Tetragonal RbLaGe2O6 from first principles

This crystal was derived from RbLaSn2O6 (P4/mmm; itself made from BaTiO3 by substitution) by replacing Sn by Ge.

Method
Quantum ESPRESSO relaxed the cell in PBEsol, with PseudoDojo 0.4.1 norm-conserving PBEsol pseudopotentials, cutoffs of 90 Ry for the orbitals and 360 Ry for the density, and Gaussian smearing of 0.1 eV. A copy was also relaxed with the machine-learned potential MACE-MPA-0.

Computing times, on virtual CPUs of a shared server
Method | k-points | One run
PBEsol (Quantum ESPRESSO) | 8×8×4 | 2.2 min on 8 CPUs
MACE-MPA-0 | n/a | under 1 s on 1 CPU
One run is the wall time to compute the 10-atom cell from scratch, at fixed geometry with those k-points, plus any analysis of its bands, orbitals and charges, which differs between methods.

Structure
data_RbLaGe2O6
_symmetry_space_group_name_H-M 'P4/mmm'
_symmetry_Int_Tables_number 123
_cell_length_a 3.844
_cell_length_b 3.844
_cell_length_c 7.677
_cell_angle_alpha 90
_cell_angle_beta 90
_cell_angle_gamma 90
loop_
_atom_site_label
_atom_site_fract_x
_atom_site_fract_y
_atom_site_fract_z
O1 0 0 0
O2 0 0.5 0.2252
O3 0 0 0.5
Rb1 0.5 0.5 0.5
Ge1 0 0 0.2581
La1 0.5 0.5 0

Stability
At 0 K, MACE-MPA-0 finds no imaginary vibration in a supercell of 40 atoms.

Properties
Method | Band gap (eV) | Formation energy (eV/atom) | Volume per atom (Å³) | Bulk modulus (GPa)
PBEsol | 0.19 | −2.159 | 11.34 | n/a
MACE-MPA-0 | n/a | −2.196 | 11.85 | 161